Relaxed structures: NbRh3

The amount of Si in NbRh3 was varied, by putting it in place of one Rh atom in cells of 32, 16 and 8 atoms. In each cell the atoms and the lattice relaxed.

NbRh3 (Pm-3m), relaxed in PBEsol (our DFT code):
{"group": "Pm-3m", "cell": {"a": 3.845}, "sites": [["Nb", "1a", 0, 0, 0], ["Rh", "3c", 0, 0.5, 0.5]]}

NbRh3 (Pm-3m), relaxed in mBEEF (VASP):
{"group": "Pm-3m", "cell": {"a": 3.844}, "sites": [["Nb", "1a", 0, 0, 0], ["Rh", "3c", 0, 0.5, 0.5]]}

Si substituting for Rh in NbRh3 (Pm-3m), 4.17% Si, relaxed in PBEsol (our DFT code):
{"group": "P4/mmm", "cell": {"a": 7.722, "c": 7.622}, "sites": [["Nb", "4j", 0.256, 0.256, 0], ["Nb", "4k", 0.2494, 0.2494, 0.5], ["Rh", "1b", 0, 0, 0.5], ["Rh", "1c", 0.5, 0.5, 0], ["Rh", "1d", 0.5, 0.5, 0.5], ["Rh", "2e", 0, 0.5, 0.5], ["Rh", "2f", 0, 0.5, 0], ["Rh", "8s", 0, 0.2483, 0.2441], ["Rh", "8t", 0.2493, 0.5, 0.2509], ["Si", "1a", 0, 0, 0]]}

Si substituting for Rh in NbRh3 (Pm-3m), 4.17% Si, relaxed in r2SCAN (VASP):
{"group": "P4/mmm", "cell": {"a": 7.769, "c": 7.663}, "sites": [["Nb", "4j", 0.2561, 0.2561, 0], ["Nb", "4k", 0.2494, 0.2494, 0.5], ["Rh", "1b", 0, 0, 0.5], ["Rh", "1c", 0.5, 0.5, 0], ["Rh", "1d", 0.5, 0.5, 0.5], ["Rh", "2e", 0, 0.5, 0.5], ["Rh", "2f", 0, 0.5, 0], ["Rh", "8s", 0, 0.248, 0.2435], ["Rh", "8t", 0.2492, 0.5, 0.251], ["Si", "1a", 0, 0, 0]]}

Si substituting for Rh in NbRh3 (Pm-3m), 4.17% Si, relaxed in HSE06 (our DFT code):
{"group": "P4/mmm", "cell": {"a": 7.723, "c": 7.615}, "sites": [["Nb", "4j", 0.2569, 0.2569, 0], ["Nb", "4k", 0.2495, 0.2495, 0.5], ["Rh", "1b", 0, 0, 0.5], ["Rh", "1c", 0.5, 0.5, 0], ["Rh", "1d", 0.5, 0.5, 0.5], ["Rh", "2e", 0, 0.5, 0.5], ["Rh", "2f", 0, 0.5, 0], ["Rh", "8s", 0, 0.2479, 0.2431], ["Rh", "8t", 0.2492, 0.5, 0.2511], ["Si", "1a", 0, 0, 0]]}

Si substituting for Rh in NbRh3 (Pm-3m), 8.33% Si, relaxed in PBEsol (our DFT code):
{"group": "I4/mmm", "cell": {"a": 7.762, "c": 7.532}, "sites": [["Nb", "8h", 0.2419, 0.2419, 0.5], ["Rh", "2b", 0, 0, 0.5], ["Rh", "4c", 0, 0.5, 0], ["Rh", "16n", 0, 0.2484, 0.2426], ["Si", "2a", 0, 0, 0]]}

Si substituting for Rh in NbRh3 (Pm-3m), 8.33% Si, relaxed in mBEEF (VASP):
{"group": "I4/mmm", "cell": {"a": 7.759, "c": 7.513}, "sites": [["Nb", "8h", 0.2413, 0.2413, 0.5], ["Rh", "2b", 0, 0, 0.5], ["Rh", "4c", 0, 0.5, 0], ["Rh", "16n", 0, 0.2477, 0.2414], ["Si", "2a", 0, 0, 0]]}

Si substituting for Rh in NbRh3 (Pm-3m), 8.33% Si, relaxed in r2SCAN (VASP):
{"group": "I4/mmm", "cell": {"a": 7.812, "c": 7.567}, "sites": [["Nb", "8h", 0.2415, 0.2415, 0.5], ["Rh", "2b", 0, 0, 0.5], ["Rh", "4c", 0, 0.5, 0], ["Rh", "16n", 0, 0.2481, 0.2419], ["Si", "2a", 0, 0, 0]]}

Si substituting for Rh in NbRh3 (Pm-3m), 8.33% Si, relaxed in HSE06 (our DFT code):
{"group": "I4/mmm", "cell": {"a": 7.768, "c": 7.518}, "sites": [["Nb", "8h", 0.2406, 0.2406, 0.5], ["Rh", "2b", 0, 0, 0.5], ["Rh", "4c", 0, 0.5, 0], ["Rh", "16n", 0, 0.2482, 0.2417], ["Si", "2a", 0, 0, 0]]}

Si substituting for Rh in NbRh3 (Pm-3m), 16.7% Si, relaxed in PBEsol (our DFT code):
{"group": "I4/mmm", "cell": {"a": 5.493, "c": 7.532}, "sites": [["Nb", "4c", 0, 0.5, 0], ["Rh", "2a", 0, 0, 0], ["Rh", "8f", 0.25, 0.25, 0.25], ["Si", "2b", 0, 0, 0.5]]}

Si substituting for Rh in NbRh3 (Pm-3m), 16.7% Si, relaxed in r2SCAN (VASP):
{"group": "I4/mmm", "cell": {"a": 5.527, "c": 7.567}, "sites": [["Nb", "4c", 0, 0.5, 0], ["Rh", "2a", 0, 0, 0], ["Rh", "8f", 0.25, 0.25, 0.25], ["Si", "2b", 0, 0, 0.5]]}

Si substituting for Rh in NbRh3 (Pm-3m), 16.7% Si, relaxed in HSE06 (our DFT code):
{"group": "I4/mmm", "cell": {"a": 5.501, "c": 7.513}, "sites": [["Nb", "4c", 0, 0.5, 0], ["Rh", "2a", 0, 0, 0], ["Rh", "8f", 0.25, 0.25, 0.25], ["Si", "2b", 0, 0, 0.5]]}
